Relaxed structures: ReSTe

In ReSTe, one Re atom in 16 was replaced by Cd or W. All runs used one cell of 48 atoms, in which the atoms and the lattice relaxed.

ReSTe (F-43m), relaxed in r2SCAN+D3(BJ)-ATM:
{"group": "F-43m", "cell": {"a": 10.083}, "sites": [["Re", "16e", 0.0975, 0.0975, 0.0975], ["S", "16e", 0.1292, 0.1292, 0.8708], ["Te", "16e", 0.1272, 0.1272, 0.3728]]}

Cd substituting for Re in ReSTe (F-43m), 1 in 16, relaxed in r2SCAN:
{"group": "R3m", "cell": {"a": 14.246, "c": 18.283}, "sites": [["Cd", "3a", 0, 0, 0.133], ["Re", "9b", 0.1024, 0.2048, 0.3081], ["Re", "9b", 0.1275, 0.0638, 0.9502], ["Re", "9b", 0.1681, 0.3361, 0.4291], ["Re", "18c", 0.1009, 0.3978, 0.3014], ["S", "3a", 0, 0, 0.8561], ["S", "9b", 0.0059, 0.5029, 0.8778], ["S", "9b", 0.0769, 0.1538, 0.0327], ["S", "9b", 0.1607, 0.0804, 0.7069], ["S", "18c", 0.0818, 0.4105, 0.045], ["Te", "3a", 0, 0, 0.3771], ["Te", "9b", 0.0863, 0.1726, 0.5426], ["Te", "9b", 0.171, 0.342, 0.6991], ["Te", "9b", 0.1795, 0.0898, 0.2287], ["Te", "18c", 0.0809, 0.4117, 0.5383]]}

Cd substituting for Re in ReSTe (F-43m), 1 in 16, relaxed in PBEsol:
{"group": "R3m", "cell": {"a": 14.086, "c": 18.074}, "sites": [["Cd", "3a", 0, 0, 0.1333], ["Re", "9b", 0.1021, 0.2042, 0.3078], ["Re", "9b", 0.1284, 0.0642, 0.9502], ["Re", "9b", 0.168, 0.336, 0.4295], ["Re", "18c", 0.1008, 0.3982, 0.3013], ["S", "3a", 0, 0, 0.8548], ["S", "9b", 0.0059, 0.503, 0.8761], ["S", "9b", 0.0774, 0.1547, 0.0337], ["S", "9b", 0.1585, 0.0792, 0.7075], ["S", "18c", 0.0829, 0.4093, 0.0454], ["Te", "3a", 0, 0, 0.3779], ["Te", "9b", 0.0858, 0.1717, 0.5422], ["Te", "9b", 0.1711, 0.3423, 0.6999], ["Te", "9b", 0.1814, 0.0907, 0.2282], ["Te", "18c", 0.08, 0.4119, 0.5381]]}

Cd substituting for Re in ReSTe (F-43m), 1 in 16, relaxed in r2SCAN+D3(BJ)-ATM:
{"group": "R3m", "cell": {"a": 14.174, "c": 18.168}, "sites": [["Cd", "3a", 0, 0, 0.1327], ["Re", "9b", 0.1023, 0.2045, 0.3078], ["Re", "9b", 0.1278, 0.0639, 0.9506], ["Re", "9b", 0.168, 0.336, 0.4293], ["Re", "18c", 0.1009, 0.3979, 0.3013], ["S", "3a", 0, 0, 0.8558], ["S", "9b", 0.0057, 0.5029, 0.8768], ["S", "9b", 0.0776, 0.1553, 0.0334], ["S", "9b", 0.1598, 0.0799, 0.7072], ["S", "18c", 0.0824, 0.4101, 0.0452], ["Te", "3a", 0, 0, 0.3774], ["Te", "9b", 0.0859, 0.1719, 0.5423], ["Te", "9b", 0.171, 0.342, 0.6999], ["Te", "9b", 0.1803, 0.0901, 0.228], ["Te", "18c", 0.0807, 0.412, 0.5382]]}

W substituting for Re in ReSTe (F-43m), 1 in 16, relaxed in r2SCAN:
{"group": "R3m", "cell": {"a": 14.318, "c": 17.598}, "sites": [["Re", "9b", 0.1019, 0.2039, 0.3016], ["Re", "9b", 0.13, 0.065, 0.9662], ["Re", "9b", 0.1668, 0.3335, 0.4305], ["Re", "18c", 0.1018, 0.3982, 0.3011], ["S", "3a", 0, 0, 0.8703], ["S", "9b", 0.0005, 0.5002, 0.872], ["S", "9b", 0.0863, 0.1726, 0.0417], ["S", "9b", 0.1618, 0.0809, 0.7096], ["S", "18c", 0.0854, 0.414, 0.0432], ["Te", "3a", 0, 0, 0.3725], ["Te", "9b", 0.0854, 0.1707, 0.5427], ["Te", "9b", 0.1643, 0.0822, 0.211], ["Te", "9b", 0.1669, 0.3338, 0.7052], ["Te", "18c", 0.0846, 0.4145, 0.5424], ["W", "3a", 0, 0, 0.0956]]}

W substituting for Re in ReSTe (F-43m), 1 in 16, relaxed in PBEsol:
{"group": "R3m", "cell": {"a": 14.162, "c": 17.402}, "sites": [["Re", "9b", 0.1017, 0.2034, 0.3015], ["Re", "9b", 0.1305, 0.0652, 0.9662], ["Re", "9b", 0.1668, 0.3336, 0.4309], ["Re", "18c", 0.1016, 0.3984, 0.301], ["S", "3a", 0, 0, 0.8688], ["S", "9b", 0.0006, 0.5003, 0.8704], ["S", "9b", 0.0874, 0.1747, 0.0422], ["S", "9b", 0.1596, 0.0798, 0.71], ["S", "18c", 0.0864, 0.4129, 0.0438], ["Te", "3a", 0, 0, 0.3732], ["Te", "9b", 0.0848, 0.1696, 0.5423], ["Te", "9b", 0.1655, 0.0827, 0.2106], ["Te", "9b", 0.1669, 0.3339, 0.7061], ["Te", "18c", 0.0842, 0.4153, 0.5422], ["W", "3a", 0, 0, 0.0964]]}

W substituting for Re in ReSTe (F-43m), 1 in 16, relaxed in r2SCAN+D3(BJ)-ATM:
{"group": "R3m", "cell": {"a": 14.248, "c": 17.509}, "sites": [["Re", "9b", 0.1018, 0.2037, 0.3015], ["Re", "9b", 0.1302, 0.0651, 0.9662], ["Re", "9b", 0.1668, 0.3335, 0.4307], ["Re", "18c", 0.1017, 0.3983, 0.301], ["S", "3a", 0, 0, 0.8697], ["S", "9b", 0.0005, 0.5003, 0.8712], ["S", "9b", 0.0868, 0.1735, 0.042], ["S", "9b", 0.1608, 0.0804, 0.7098], ["S", "18c", 0.0859, 0.4135, 0.0435], ["Te", "3a", 0, 0, 0.373], ["Te", "9b", 0.085, 0.1701, 0.5425], ["Te", "9b", 0.165, 0.0825, 0.2108], ["Te", "9b", 0.1669, 0.3338, 0.7057], ["Te", "18c", 0.0843, 0.4149, 0.5422], ["W", "3a", 0, 0, 0.0959]]}
